Cu2ZrF8 (I422)

The starting structure is a calculated one from the Alexandria database (agm002210940).

Our DFT code relaxed the cell in HSE06, with our DFT code's soft PAW datasets, plane waves to 420 eV, Gaussian smearing of 0.02 eV. A copy was also relaxed with r2SCAN (our DFT code), the machine-learned potential SevenNet-l3i5 and r2SCAN+D3(BJ)-ATM (our DFT code).

Computing times, on virtual CPUs of a shared AMD EPYC server
Method | k-points | One run
HSE06 (our DFT code) | 6×6×6 | 84 s on 8 CPUs
r2SCAN (our DFT code) | 6×6×6 | 95 s on 1 CPU
r2SCAN+D3(BJ)-ATM (our DFT code) | 6×6×6 | 46 s on 1 CPU
HISS (our DFT code) | 3×3×3 | 88 s on 1 CPU
SevenNet-l3i5 | n/a | under 1 s on 1 CPU
One run is the wall time to compute the 11-atom cell from scratch, at fixed geometry with those k-points, plus any analysis of its bands, orbitals and charges, which differs between methods.

Bulk Cu2ZrF8 was computed with parallel spins. At its relaxed geometry under PBEsol, the lower of two antiparallel starts ends within 15 meV per magnetic atom, so the true order is left open.

Property | HSE06 | r2SCAN | SevenNet-l3i5 | r2SCAN+D3(BJ)-ATM
Band gap (eV) | 5.14 | 1.93 | n/a | 1.93
Formation energy (eV/atom) | −2.768 | −2.802 | −2.509 | −2.797
Spin moment per atom (μB) | 0.18 | 0.18 | n/a | 0.18
Volume per atom (Å³) | 13.44 | 12.79 | 13.66 | 12.60
Bulk modulus (GPa) | n/a | n/a | 42 | n/a
Harmonic-mean electron mass (m_e) | n/a | 2.629 | n/a | 2.619

In Quantum ESPRESSO, PBEsol gives a band gap of 0.71 eV (while in our DFT code it gives 0.89 eV). The hybrid HISS in our DFT code disagrees on the band gap, giving 6.43 eV. PBEsol+DMFT in the program w2dynamics has no result, as its Monte Carlo chains kept copper's hole in too low an orbital.

At 0 K, PBEsol in our DFT code finds no imaginary vibration at the zone centre.

{"space_group": "I422 (No. 97)", "abc_angstrom": [5.494, 5.494, 9.796], "angles": [90, 90, 90], "sites": [["F", "16k", 0.2894, 0.1397, 0.1184], ["Cu", "4d", 0, 0.5, 0.25], ["Zr", "2a", 0, 0, 0]]}

Zr has 8 F at 2.11 Å; Cu has 4 F at 1.89 Å.